Relaxed structures: MgZn2O3

One point defect at a time was put into MgZn2O3: O vacancy (next to 4 Zn); O vacancy (next to 2 Mg and 2 Zn); Zn vacancy. The perfect cell has 30 atoms. Its lattice was held, and the atoms relaxed.

A neutral O vacancy (next to 4 Zn) in MgZn2O3 (I-4m2), 30-atom cell, relaxed in PBEsol (VASP):
{"group": "I-4", "cell": {"a": 7.25, "c": 13.526}, "sites": [["Mg", "2b", 0, 0, 0.5], ["Mg", "8g", 0.1026, 0.6999, 0.9983], ["O", "4f", 0, 0.5, 0.5846], ["O", "8g", 0.0948, 0.2035, 0.4156], ["O", "8g", 0.0977, 0.2047, 0.0842], ["O", "8g", 0.11, 0.1976, 0.7493], ["Zn", "4e", 0, 0, 0.1673], ["Zn", "8g", 0.0893, 0.6763, 0.3251], ["Zn", "8g", 0.0966, 0.7049, 0.6675]]}

A neutral O vacancy (next to 2 Mg and 2 Zn) in MgZn2O3 (I-4m2), 30-atom cell, relaxed in PBEsol (VASP):
29
Lattice="6.4842 -3.2421 0 -3.2421 -6.4842 0 -4.8631 -1.621 -6.763" pbc="T T T"
Mg -3.228 -9.742 -6.738
Mg -6.484 -6.484 -6.73
Mg -3.257 -6.469 -6.738
O -1.617 -9.825 -5.611
O -1.628 -6.507 -5.625
O -4.867 -6.386 -5.611
O -1.614 -3.219 -5.625
Zn 1.62 -5.111 -4.604
Zn -4.862 -4.616 -4.604
Zn -1.612 -8.168 -4.507
Zn -4.873 -8.043 -4.507
Zn -1.621 -4.863 -4.496
O -3.242 -8.105 -3.383
O 0.025 -8.094 -3.395
O 0.021 -4.879 -3.393
O 3.217 -4.874 -3.395
O -3.263 -4.847 -3.393
Zn -3.253 -6.471 -2.271
Zn 0.011 -3.256 -2.271
Zn 3.242 -3.242 -2.288
Zn 0.008 -6.488 -2.245
Zn 3.234 -6.48 -2.245
O -1.631 -6.48 -1.103
O 1.621 -6.484 -1.079
O 4.859 -3.257 -1.105
O -1.611 -3.246 -1.103
O 1.625 -3.227 -1.105
Mg 4.816 -4.872 -0.003
Mg 1.668 -1.612 -0.003

A neutral Zn vacancy in MgZn2O3 (I-4m2), 30-atom cell, spin-polarized, relaxed in PBEsol (VASP):
29
Lattice="6.4842 -3.2421 0 -3.2421 -6.4842 0 -4.8631 -1.621 -6.763" pbc="T T T"
Mg 0 -6.484 -6.754
O -4.849 -6.48 -5.654
O -1.635 -3.247 -5.654
O -1.621 -9.726 -5.613
O -1.619 -6.464 -5.628
O -4.865 -3.262 -5.628
Zn -4.863 -8.105 -4.548
Zn -1.629 -8.08 -4.507
Zn -4.881 -4.865 -4.49
Zn -1.604 -4.861 -4.49
Zn 1.629 -4.889 -4.507
O -0.019 -8.271 -3.487
O 0.019 -4.697 -3.487
O -3.261 -8.073 -3.396
O -3.242 -4.863 -3.397
O 3.261 -4.895 -3.396
Zn 3.224 -3.257 -2.269
Zn 0.018 -3.228 -2.269
Zn -3.261 -6.47 -2.244
Zn 3.261 -6.498 -2.244
O 4.819 -3.261 -1.126
O -1.577 -3.223 -1.126
O 1.621 -3.242 -1.125
O -1.849 -6.469 -0.991
O 1.849 -6.5 -0.991
Mg 1.615 -8.126 -0.001
Mg 1.626 -4.861 -0.013
Mg -1.615 -4.842 -0.001
Mg 1.616 -1.623 -0.013
